Orthorhombic Ti5MoFe6 from first principles

This crystal was built from Ti5VFe6 (Immm) by replacing V by Mo.

Structure relaxed by PBEsol in the program VASP. Also run on that structure: v2-sregTM (VASP). Relaxed separately: the machine-learned potential SevenNet-l3i5.

Computing times, on virtual CPUs of a shared Intel Xeon server
Method | k-points | One run
PBEsol (VASP) | 8×8×8 | 7.5 min on 16 CPUs
r2SCAN (VASP) | 8×8×8 | 14 min on 16 CPUs
v2-sregTM (VASP) | 8×8×8 | 13 min on 16 CPUs
SevenNet-l3i5 | n/a | 1.3 s on 1 CPU
One run is the wall time to compute the 12-atom cell from scratch, at fixed geometry with those k-points, plus any analysis of its bands, orbitals and charges, which differs between methods.

v2-sregTM is a simplified and regularised form of Tao and Mo's meta-GGA. The density of states is a broadened average over interpolated bands, and can be 20% or more from the value at the Fermi level itself. The spins were started parallel, and another order may lie lower.

data_Ti5MoFe6
_symmetry_space_group_name_H-M 'Immm'
_symmetry_Int_Tables_number 71
_cell_length_a 4.135
_cell_length_b 5.841
_cell_length_c 12.395
_cell_angle_alpha 90
_cell_angle_beta 90
_cell_angle_gamma 90
loop_
_atom_site_label
_atom_site_fract_x
_atom_site_fract_y
_atom_site_fract_z
Ti1 0 0 0
Ti2 0 0 0.3335
Ti3 0.5 0 0.1673
Mo1 0 0.5 0
Fe1 0 0.2498 0.5
Fe2 0 0.2504 0.1662

Formation energy (eV/atom): PBEsol gives −0.355, SevenNet-l3i5 gives −0.383
Spin moment per atom (μB): PBEsol gives 0.12, v2-sregTM gives 0.12
Volume per atom (Å³): PBEsol gives 12.47, SevenNet-l3i5 gives 12.95
Bulk modulus (GPa): SevenNet-l3i5 gives 184
Density of states within 0.4 eV of E_F (states/eV per atom): PBEsol gives 0.86, v2-sregTM gives 0.70

It has no band gap in PBEsol, and the states at the Fermi level are mainly Fe d.

At 0 K, SevenNet-l3i5 finds no imaginary vibration in a supercell of 48 atoms.